Relaxed structures: PdNiSi

The amount of Pt in PdNiSi was varied, by putting it in place of one Pd atom in cells of 27 and 18 atoms. In each cell the atoms and the lattice relaxed.

Pt substituting for Pd in PdNiSi (P-62m), 11.1% Pt, relaxed in LDA:
27
Lattice="-6.0094 -0.0061 -3.4542 3.0102 5.2138 -3.4545 2.9994 -5.2074 -3.4542" pbc="T T T"
Si -0.01 -0.017 -8.634
Si -0.005 -3.467 -6.884
Si -3 -1.738 -6.884
Si 3.008 -1.733 -6.904
Ni -0.76 -1.317 -6.888
Ni 1.52 0.005 -6.908
Ni -0.756 1.319 -6.908
Si -3.005 1.738 -6.904
Pt -1.817 -3.148 -5.191
Pd 1.248 -2.061 -5.177
Pd -2.409 0.05 -5.177
Si 0.009 0.016 -5.176
Pd 3.597 0.007 -5.175
Pd 1.211 2.098 -5.166
Pd -1.793 3.119 -5.175
Ni 2.231 -3.894 -3.466
Si -0.008 -3.478 -3.485
Si -3.008 -1.746 -3.485
Ni -0.764 -1.323 -3.48
Ni -4.488 -0.015 -3.466
Ni 1.523 0 -3.443
Ni -0.761 1.319 -3.443
Ni 2.253 3.901 -3.449
Pd 1.163 -2.103 -1.736
Pd -2.403 -0.044 -1.736
Si -0.003 -0.005 -1.734
Pd 1.208 2.093 -1.734

Pt substituting for Pd in PdNiSi (P-62m), 11.1% Pt, relaxed in r2SCAN:
27
Lattice="-6.0727 -0.0091 -3.5037 3.0445 5.2732 -3.5042 3.0285 -5.2637 -3.5037" pbc="T T T"
Si -0.009 -0.016 -8.758
Si -0.011 -3.504 -6.976
Si -3.029 -1.761 -6.976
Si 3.04 -1.751 -7.002
Ni -0.767 -1.329 -6.982
Ni 1.535 0.007 -7.007
Ni -0.761 1.333 -7.007
Si -3.036 1.757 -7.002
Pt -1.841 -3.189 -5.268
Pd 1.27 -2.076 -5.251
Pd -2.433 0.062 -5.251
Si 0.012 0.021 -5.249
Pd 3.636 0.009 -5.248
Pd 1.225 2.122 -5.238
Pd -1.81 3.153 -5.248
Ni 2.251 -3.939 -3.518
Si -0.015 -3.517 -3.544
Si -3.039 -1.771 -3.544
Ni -0.772 -1.337 -3.537
Ni -4.537 -0.021 -3.518
Ni 1.538 0 -3.49
Ni -0.769 1.332 -3.49
Ni 2.28 3.948 -3.496
Pd 1.166 -2.129 -1.764
Pd -2.427 -0.055 -1.764
Si -0.004 -0.007 -1.76
Pd 1.221 2.115 -1.759

Pt substituting for Pd in PdNiSi (P-62m), 16.7% Pt, relaxed in LDA:
{"group": "Amm2", "cell": {"a": 6.862, "b": 10.442, "c": 6.041}, "sites": [["Ni", "4c", 0.2493, 0, 0.7465], ["Ni", "8f", 0.2507, 0.1272, 0.1265], ["Pd", "2b", 0.5, 0, 0.3997], ["Pd", "4d", 0, 0.2002, 0.8024], ["Pd", "4e", 0.5, 0.2001, 0.7998], ["Pt", "2a", 0, 0, 0.3978], ["Si", "2a", 0, 0, 0.9998], ["Si", "2b", 0.5, 0, 0.999], ["Si", "8f", 0.2494, 0.1662, 0.5001]]}

Pt substituting for Pd in PdNiSi (P-62m), 16.7% Pt, relaxed in r2SCAN:
{"group": "Amm2", "cell": {"a": 6.957, "b": 10.549, "c": 6.111}, "sites": [["Ni", "4c", 0.2489, 0, 0.7469], ["Ni", "8f", 0.2507, 0.1272, 0.1262], ["Pd", "2b", 0.5, 0, 0.3994], ["Pd", "4d", 0, 0.2002, 0.803], ["Pd", "4e", 0.5, 0.2001, 0.7998], ["Pt", "2a", 0, 0, 0.3972], ["Si", "2a", 0, 0, 0.0009], ["Si", "2b", 0.5, 0, 0.9987], ["Si", "8f", 0.2489, 0.1658, 0.4999]]}
